Relaxed structures: Pd2Ge

In Pd2Ge at 6 GPa, every Ge atom was replaced by Si or In. Each began in the structure of Pd2Ge, and the atoms and the lattice relaxed at 6 GPa within its symmetry.

Pd2Ge (P63/mmc), at 6 GPa, relaxed in optB86b-vdW (VASP):
{"group": "P6_3/mmc", "cell": {"a": 4.274, "c": 5.521}, "sites": [["Ge", "2c", "1/3", "2/3", 0.25], ["Pd", "2a", 0, 0, 0], ["Pd", "2d", "1/3", "2/3", 0.75]]}

Pd2Si (P63/mmc), at 6 GPa, relaxed in PBE (Quantum ESPRESSO):
{"group": "P6_3/mmc", "cell": {"a": 4.174, "c": 5.56}, "sites": [["Pd", "2a", 0, 0, 0], ["Pd", "2d", "1/3", "2/3", 0.75], ["Si", "2c", "1/3", "2/3", 0.25]]}

Pd2Si (P63/mmc), at 6 GPa, relaxed in optB86b-vdW (VASP):
{"group": "P6_3/mmc", "cell": {"a": 4.159, "c": 5.503}, "sites": [["Pd", "2a", 0, 0, 0], ["Pd", "2d", "1/3", "2/3", 0.75], ["Si", "2c", "1/3", "2/3", 0.25]]}

Pd2In (P63/mmc), at 6 GPa, relaxed in PBE (Quantum ESPRESSO):
{"group": "P6_3/mmc", "cell": {"a": 4.529, "c": 5.58}, "sites": [["In", "2c", "1/3", "2/3", 0.25], ["Pd", "2a", 0, 0, 0], ["Pd", "2d", "1/3", "2/3", 0.75]]}

Pd2In (P63/mmc), at 6 GPa, relaxed in optB86b-vdW (VASP):
{"group": "P6_3/mmc", "cell": {"a": 4.491, "c": 5.527}, "sites": [["In", "2c", "1/3", "2/3", 0.25], ["Pd", "2a", 0, 0, 0], ["Pd", "2d", "1/3", "2/3", 0.75]]}
